Relaxed structures: Co35Sb

A second Sb atom was put on Co sites at different distances from the first, in Sb-doped Co. All runs used one cell of 36 atoms, in which the atoms and the lattice relaxed.

Co35Sb (P-6m2), spin-polarized, relaxed in r2SCAN:
{"group": "P-6m2", "cell": {"a": 7.469, "c": 8.104}, "sites": [["Co", "1b", 0, 0, 0.5], ["Co", "1c", "1/3", "2/3", 0], ["Co", "1d", "1/3", "2/3", 0.5], ["Co", "1e", "2/3", "1/3", 0], ["Co", "1f", "2/3", "1/3", 0.5], ["Co", "6l", 0, 0.3439, 0], ["Co", "6m", 0.3356, 0.0012, 0.5], ["Co", "6n", 0.1128, 0.5564, 0.2507], ["Co", "6n", 0.1149, 0.2299, 0.2624], ["Co", "6n", 0.4454, 0.2227, 0.2494], ["Sb", "1a", 0, 0, 0]]}

Co35Sb (P-6m2), spin-polarized, relaxed in PBEsol:
{"group": "P-6m2", "cell": {"a": 7.418, "c": 8.001}, "sites": [["Co", "1b", 0, 0, 0.5], ["Co", "1c", "1/3", "2/3", 0], ["Co", "1d", "1/3", "2/3", 0.5], ["Co", "1e", "2/3", "1/3", 0], ["Co", "1f", "2/3", "1/3", 0.5], ["Co", "6l", 0.3429, 0.0003, 0], ["Co", "6m", 0.3357, 0.0007, 0.5], ["Co", "6n", 0.1119, 0.556, 0.251], ["Co", "6n", 0.1146, 0.2292, 0.2603], ["Co", "6n", 0.4449, 0.2225, 0.2502], ["Sb", "1a", 0, 0, 0]]}

Co17Sb (Amm2), close pair, spin-polarized, relaxed in r2SCAN:
{"group": "Amm2", "cell": {"a": 8.155, "b": 7.646, "c": 12.925}, "sites": [["Co", "2a", 0, 0, 0.2203], ["Co", "2a", 0, 0, 0.5599], ["Co", "2a", 0, 0, 0.8921], ["Co", "2b", 0.5, 0, 0.2232], ["Co", "2b", 0.5, 0, 0.5569], ["Co", "2b", 0.5, 0, 0.8874], ["Co", "4c", 0.2466, 0, 0.7757], ["Co", "4c", 0.2491, 0, 0.1103], ["Co", "4c", 0.2657, 0, 0.4451], ["Co", "4d", 0, 0.1592, 0.7159], ["Co", "4d", 0, 0.1599, 0.0652], ["Co", "4e", 0.5, 0.1641, 0.7228], ["Co", "4e", 0.5, 0.1651, 0.0588], ["Co", "4e", 0.5, 0.168, 0.3891], ["Co", "8f", 0.2521, 0.1663, 0.6095], ["Co", "8f", 0.2618, 0.1676, 0.2726], ["Co", "8f", 0.2662, 0.16, 0.9461], ["Sb", "4d", 0, 0.1864, 0.391]]}

Co17Sb (Amm2), close pair, spin-polarized, relaxed in PBEsol:
{"group": "Amm2", "cell": {"a": 8.043, "b": 7.548, "c": 12.869}, "sites": [["Co", "2a", 0, 0, 0.1099], ["Co", "2a", 0, 0, 0.4448], ["Co", "2a", 0, 0, 0.7783], ["Co", "2b", 0.5, 0, 0.1082], ["Co", "2b", 0.5, 0, 0.448], ["Co", "2b", 0.5, 0, 0.7778], ["Co", "4c", 0.2365, 0, 0.2209], ["Co", "4c", 0.2489, 0, 0.5552], ["Co", "4c", 0.2497, 0, 0.8899], ["Co", "4d", 0, 0.1646, 0.9448], ["Co", "4d", 0, 0.1658, 0.6084], ["Co", "4d", 0, 0.1683, 0.2775], ["Co", "4e", 0.5, 0.1592, 0.9512], ["Co", "4e", 0.5, 0.1604, 0.6038], ["Co", "8f", 0.2369, 0.1607, 0.7196], ["Co", "8f", 0.24, 0.1669, 0.3926], ["Co", "8f", 0.248, 0.1664, 0.0566], ["Sb", "4e", 0.5, 0.1859, 0.2774]]}

Co17Sb (C2/m), middle pair, spin-polarized, relaxed in r2SCAN:
{"group": "C2/m", "cell": {"a": 13.067, "b": 7.508, "c": 8.184, "beta": 90.07}, "sites": [["Co", "4i", 0.054, 0.5, 0.3735], ["Co", "4i", 0.0551, 0.5, 0.8762], ["Co", "4i", 0.1117, 0, 0.1234], ["Co", "4i", 0.2254, 0, 0.3626], ["Co", "4i", 0.2264, 0, 0.8897], ["Co", "8j", 0.0544, 0.1719, 0.8859], ["Co", "8j", 0.0585, 0.1759, 0.3629], ["Co", "8j", 0.1109, 0.3439, 0.6246], ["Co", "8j", 0.1113, 0.3357, 0.1238], ["Co", "8j", 0.2156, 0.3293, 0.376], ["Co", "8j", 0.2216, 0.3324, 0.8744], ["Sb", "4i", 0.1133, 0, 0.6255]]}

Co17Sb (C2/m), middle pair, spin-polarized, relaxed in PBEsol:
{"group": "C2/m", "cell": {"a": 12.93, "b": 7.46, "c": 8.069, "beta": 90.07}, "sites": [["Co", "4i", 0.0552, 0.5, 0.8761], ["Co", "4i", 0.0552, 0.5, 0.3737], ["Co", "4i", 0.1114, 0, 0.1238], ["Co", "4i", 0.2251, 0, 0.3641], ["Co", "4i", 0.2258, 0, 0.8858], ["Co", "8j", 0.0549, 0.172, 0.8843], ["Co", "8j", 0.0589, 0.176, 0.364], ["Co", "8j", 0.1108, 0.343, 0.6255], ["Co", "8j", 0.1113, 0.336, 0.1237], ["Co", "8j", 0.2174, 0.3287, 0.3742], ["Co", "8j", 0.2214, 0.3317, 0.8754], ["Sb", "4i", 0.112, 0, 0.6248]]}

Co17Sb (P-6m2), far pair, spin-polarized, relaxed in r2SCAN:
{"group": "P-6m2", "cell": {"a": 7.556, "c": 4.066}, "sites": [["Co", "1d", "1/3", "2/3", 0.5], ["Co", "1f", "2/3", "1/3", 0.5], ["Co", "3j", 0.1127, 0.5564, 0], ["Co", "3j", 0.1196, 0.2392, 0], ["Co", "3j", 0.4479, 0.2239, 0], ["Co", "6m", 0.3451, 0.0003, 0.5], ["Sb", "1b", 0, 0, 0.5]]}

Co17Sb (P-6m2), far pair, spin-polarized, relaxed in PBEsol:
{"group": "P-6m2", "cell": {"a": 7.485, "c": 4.013}, "sites": [["Co", "1d", "1/3", "2/3", 0.5], ["Co", "1f", "2/3", "1/3", 0.5], ["Co", "3j", 0.1124, 0.5562, 0], ["Co", "3j", 0.1193, 0.2386, 0], ["Co", "3j", 0.4453, 0.2227, 0], ["Co", "6m", 0.3451, 0.0015, 0.5], ["Sb", "1b", 0, 0, 0.5]]}
